Relaxed structures: Cs2PaF7

Films of Cs2PaF7 with (001) faces were cut to different thicknesses. Each has the bulk's composition, and bare surfaces. The in-plane lattice was held at the bulk's, and all atoms relaxed.

Cs2PaF7 (C2/c), relaxed in r2SCAN:
{"group": "C2/c", "cell": {"a": 14.453, "b": 7.305, "c": 8.302, "beta": 122.64}, "sites": [["Cs", "8f", 0.1703, 0.0123, 0.1197], ["F", "4e", 0, 0.1652, 0.25], ["F", "8f", 0.0689, 0.3779, 0.0754], ["F", "8f", 0.1052, 0.3004, 0.7883], ["F", "8f", 0.1626, 0.3798, 0.4727], ["Pa", "4e", 0, 0.4691, 0.25]]}

Cs2PaF7 (C2/c), relaxed in HSE06:
{"group": "C2/c", "cell": {"a": 14.58, "b": 7.365, "c": 8.452, "beta": 122.93}, "sites": [["Cs", "8f", 0.1703, 0.012, 0.1157], ["F", "4e", 0, 0.165, 0.25], ["F", "8f", 0.0673, 0.3767, 0.0819], ["F", "8f", 0.1035, 0.3063, 0.7903], ["F", "8f", 0.1601, 0.3816, 0.476], ["Pa", "4e", 0, 0.465, 0.25]]}

The (001) surface of Cs2PaF7 (C2/c), 3.5 Å film, relaxed in r2SCAN:
10
Lattice="7.305 0 0 -3.6525 7.2268 0 0 0 16.1476" pbc="T T F"
F 3.252 0.797 6.013
Cs 3.622 5.849 7.065
F 5.028 2.419 7.752
F 2.588 3.233 7.909
F 1.113 1.132 8.074
Pa 3.306 1.132 8.074
F -1.064 6.259 8.239
F 1.376 7.073 8.396
Cs -0.03 3.642 9.083
F 3.252 1.468 10.135

The (001) surface of Cs2PaF7 (C2/c), 3.5 Å film, relaxed in PBEsol:
10
Lattice="7.2544 0 0 -3.6272 7.1974 0 0 0 16.1476" pbc="T T F"
F 3.234 0.812 6.019
Cs 3.599 5.828 7.113
F 4.998 2.415 7.777
F 2.565 3.225 7.911
F 1.095 1.128 8.074
Pa 3.281 1.128 8.074
F -1.062 6.228 8.237
F 1.371 7.038 8.37
Cs -0.028 3.625 9.034
F 3.234 1.444 10.128

The (001) surface of Cs2PaF7 (C2/c), 3.5 Å film, relaxed in HSE06:
10
Lattice="7.3644 0 0 -3.6822 7.2878 0 0 0 16.1476" pbc="T T F"
F 3.288 0.837 6.021
Cs 3.644 5.904 7.123
F 5.049 2.428 7.793
F 2.617 3.236 7.913
F 1.149 1.142 8.074
Pa 3.331 1.142 8.074
F -1.066 6.336 8.234
F 1.366 7.144 8.355
Cs -0.038 3.668 9.025
F 3.288 1.447 10.127

The (001) surface of Cs2PaF7 (C2/c), 7.0 Å film, relaxed in r2SCAN:
20
Lattice="7.305 0 0 -3.6525 7.2268 0 0 0 19.6284" pbc="T T F"
F 3.141 2.155 6.439
F -0.64 6.601 6.902
Cs 3.923 5.351 7.11
F 5.216 2.356 7.98
Pa 3.496 1.039 8.2
F 1.317 1.125 8.226
F 1.591 6.928 8.294
Cs 0.149 4.078 8.881
F 2.874 3.039 9.192
F -0.792 6.818 9.699
F 4.444 4.939 9.93
F 4.431 1.491 10.436
Cs -0.149 0.452 10.747
F 2.062 4.828 11.334
F -1.317 3.405 11.402
Pa 3.809 3.491 11.428
F 2.089 2.174 11.648
Cs -0.27 6.405 12.518
F 4.292 5.155 12.726
F 4.164 2.375 13.189

The (001) surface of Cs2PaF7 (C2/c), 7.0 Å film, relaxed in PBEsol:
20
Lattice="7.2544 0 0 -3.6272 7.1974 0 0 0 19.6284" pbc="T T F"
F 3.067 2.071 6.431
F -0.63 6.526 6.954
Cs 3.898 5.404 7.117
F 5.139 2.391 7.939
Pa 3.472 1.029 8.211
F 1.294 1.055 8.26
F 1.617 6.94 8.27
Cs 0.126 4.058 8.857
F 2.805 2.992 9.208
F -0.723 6.781 9.735
F 4.35 4.928 9.894
F 4.449 1.52 10.42
Cs -0.126 0.453 10.772
F -1.294 3.457 11.368
Pa 3.783 3.483 11.417
F 2.01 4.768 11.359
F 2.116 2.12 11.689
Cs -0.271 6.305 12.511
F 4.257 5.182 12.674
F 4.187 2.44 13.197

The (001) surface of Cs2PaF7 (C2/c), 7.0 Å film, relaxed in HSE06:
20
Lattice="7.3644 0 0 -3.6822 7.2878 0 0 0 19.6284" pbc="T T F"
F 2.975 2.112 6.466
F -0.655 6.671 6.924
Cs 3.929 5.585 7.082
F 5.117 2.464 7.854
Pa 3.505 1.059 8.204
F 1.617 7.112 8.178
F 1.328 1.029 8.336
Cs 0.114 4.07 8.725
F 2.818 2.992 9.259
F -0.646 6.859 9.711
F 4.328 4.997 9.917
F 4.546 1.576 10.369
Cs -0.114 0.498 10.903
F -1.328 3.539 11.292
Pa 3.859 3.509 11.425
F 2.065 4.743 11.45
F 2.247 2.104 11.774
Cs -0.247 6.27 12.547
F 4.337 5.185 12.705
F 4.389 2.456 13.162

The (001) surface of Cs2PaF7 (C2/c), 10.4 Å film, relaxed in r2SCAN:
30
Lattice="7.305 0 0 -3.6525 7.2268 0 0 0 23.1092" pbc="T T F"
F 3.025 2.265 6.435
F -0.685 6.653 6.829
Cs 3.866 5.364 7.126
F 5.101 2.414 7.945
F 1.214 1.098 8.088
Pa 3.398 1.081 8.152
F 1.495 6.966 8.283
Cs 0.047 4.089 8.911
F 2.701 2.916 9.307
F -0.904 6.873 9.649
F 4.443 4.715 9.957
F 4.428 1.536 10.428
Cs -0.162 0.343 10.623
F 2.099 4.736 11.27
F -1.301 3.397 11.555
Pa 3.788 3.397 11.555
F 2.099 2.058 11.839
Cs -0.162 6.452 12.487
F 4.428 5.259 12.681
F 4.443 2.079 13.152
F 2.749 7.148 13.46
F 2.701 3.879 13.803
Cs 0.047 2.706 14.198
F -2.157 7.055 14.826
F 1.214 5.696 15.021
Pa 3.398 5.714 14.957
F -2.204 4.381 15.164
Cs 3.866 1.43 15.984
F 6.62 0.141 16.28
F 3.025 4.53 16.675

The (001) surface of Cs2PaF7 (C2/c), 10.4 Å film, relaxed in PBEsol:
30
Lattice="7.2544 0 0 -3.6272 7.1974 0 0 0 23.1092" pbc="T T F"
F 2.991 2.204 6.43
F -0.686 6.592 6.87
Cs 3.852 5.355 7.139
F 5.051 2.426 7.94
F 1.198 1.061 8.117
Pa 3.375 1.068 8.164
F 1.512 6.957 8.268
Cs 0.03 4.062 8.941
F 2.665 2.889 9.312
F -0.861 6.836 9.676
F 4.4 4.693 9.951
F 4.413 1.54 10.432
Cs -0.156 0.315 10.616
F 2.076 4.719 11.27
F -1.288 3.384 11.555
Pa 3.757 3.384 11.555
F 2.076 2.048 11.839
Cs -0.156 6.452 12.493
F 4.413 5.227 12.677
F 4.4 2.074 13.158
F 2.766 7.129 13.434
F 2.665 3.878 13.797
Cs 0.03 2.705 14.168
F -2.115 7.007 14.841
Pa 3.375 5.699 14.946
F 1.198 5.706 14.993
F 5.051 4.341 15.169
Cs 3.852 1.412 15.97
F 6.568 0.175 16.239
F 2.991 4.563 16.68

The (001) surface of Cs2PaF7 (C2/c), 13.9 Å film, relaxed in r2SCAN:
40
Lattice="7.305 0 0 -3.6525 7.2268 0 0 0 26.59" pbc="T T F"
F 3.124 2.263 6.443
F -0.602 6.657 6.821
Cs 3.961 5.354 7.124
F 5.206 2.396 7.953
F 1.311 1.115 8.112
Pa 3.494 1.07 8.156
F 1.589 6.95 8.27
Cs 0.155 4.082 8.873
F 2.82 2.944 9.29
F -0.816 6.845 9.632
F 4.538 4.76 9.961
F 4.484 1.496 10.418
Cs -0.082 0.341 10.633
F 2.204 4.758 11.266
F -1.211 3.331 11.45
Pa 3.88 3.403 11.523
F 2.18 2.077 11.823
Cs -0.067 6.442 12.487
F 4.584 5.131 12.753
F 4.514 2.101 13.128
F 2.791 6.958 13.462
F 2.721 3.929 13.837
Cs 0.067 2.617 14.103
F -2.18 6.983 14.767
F 1.211 5.728 15.14
Pa 3.425 5.656 15.067
F 5.101 4.301 15.324
Cs 3.734 1.492 15.957
F 6.473 0.337 16.172
F 2.767 4.299 16.629
F 0.816 2.214 16.958
F -2.82 6.116 17.3
Cs -0.155 4.978 17.717
F 5.716 2.109 18.32
Pa 0.158 0.762 18.434
F 2.342 0.718 18.478
F 2.099 6.663 18.637
Cs 3.344 3.705 19.465
F 0.602 2.403 19.769
F -3.124 6.796 20.147

The (001) surface of Cs2PaF7 (C2/c), 13.9 Å film, relaxed in PBEsol:
40
Lattice="7.2544 0 0 -3.6272 7.1974 0 0 0 26.59" pbc="T T F"
F 3.107 2.183 6.45
F -0.602 6.572 6.864
Cs 3.952 5.302 7.133
F 5.175 2.367 7.958
Pa 3.483 1.027 8.176
F 1.308 1.057 8.152
F 1.611 6.9 8.258
Cs 0.155 4.035 8.902
F 2.799 2.896 9.297
F -0.761 6.782 9.669
F 4.506 4.719 9.937
F 4.476 1.473 10.427
Cs -0.07 0.296 10.632
F 2.188 4.722 11.264
F -1.186 3.296 11.44
Pa 3.862 3.376 11.511
F 2.167 2.06 11.833
Cs -0.062 6.431 12.517
F 4.564 5.092 12.721
F 4.478 2.105 13.14
F 2.777 6.918 13.45
F 2.69 3.931 13.869
Cs 0.062 2.592 14.073
F -2.167 6.963 14.757
Pa 3.392 5.647 15.079
F 1.186 5.726 15.15
F 5.066 4.301 15.326
Cs 3.697 1.529 15.958
F 6.406 0.353 16.163
F 2.748 4.304 16.653
F 0.761 2.241 16.921
F -2.799 6.127 17.293
Cs -0.155 4.988 17.688
F 5.643 2.122 18.332
Pa 0.144 0.798 18.414
F 2.319 0.769 18.438
F 2.08 6.655 18.632
Cs 3.303 3.721 19.457
F 0.602 2.451 19.726
F -3.107 6.84 20.14

The (001) surface of Cs2PaF7 (C2/c), 13.9 Å film, relaxed in HSE06 (doubtful: this method may have relaxed the cell to another structure than the given one):
40
Lattice="7.3644 0 0 -3.6822 7.2878 0 0 0 26.59" pbc="T T F"
F 3.226 1.844 6.276
F -0.531 6.368 6.73
Cs 4.038 5.268 6.857
F 5.275 2.085 7.813
Pa 3.599 0.748 8.029
F 1.423 0.755 7.998
F 1.676 6.733 8.101
Cs 0.222 3.832 8.689
F 2.893 2.627 9.13
F -0.673 6.627 9.55
F 4.618 4.515 9.635
F 4.578 1.24 10.313
Cs 0.002 0.074 10.574
F 2.329 4.553 11.121
F -1.155 3.055 11.201
Pa 4.019 3.226 11.257
F 2.311 1.971 11.763
F 4.692 4.912 12.394
Cs -0.049 6.467 12.563
F 4.53 2.197 13.079
F 2.834 6.939 13.511
Cs 0.049 2.669 14.027
F 2.672 4.224 14.196
F -2.311 7.165 14.827
Pa 3.346 5.909 15.333
F 1.155 6.081 15.389
F 5.035 4.583 15.469
Cs 3.68 1.774 16.016
F 6.469 0.608 16.277
F 0.673 2.509 17.04
F 2.747 4.62 16.955
F -2.893 6.509 17.46
Cs -0.222 5.304 17.901
F 5.688 2.403 18.489
Pa 0.083 1.1 18.561
F 2.259 1.094 18.592
F 2.09 7.051 18.777
Cs 3.326 3.868 19.733
F 0.531 2.768 19.86
F 0.457 0.004 20.314
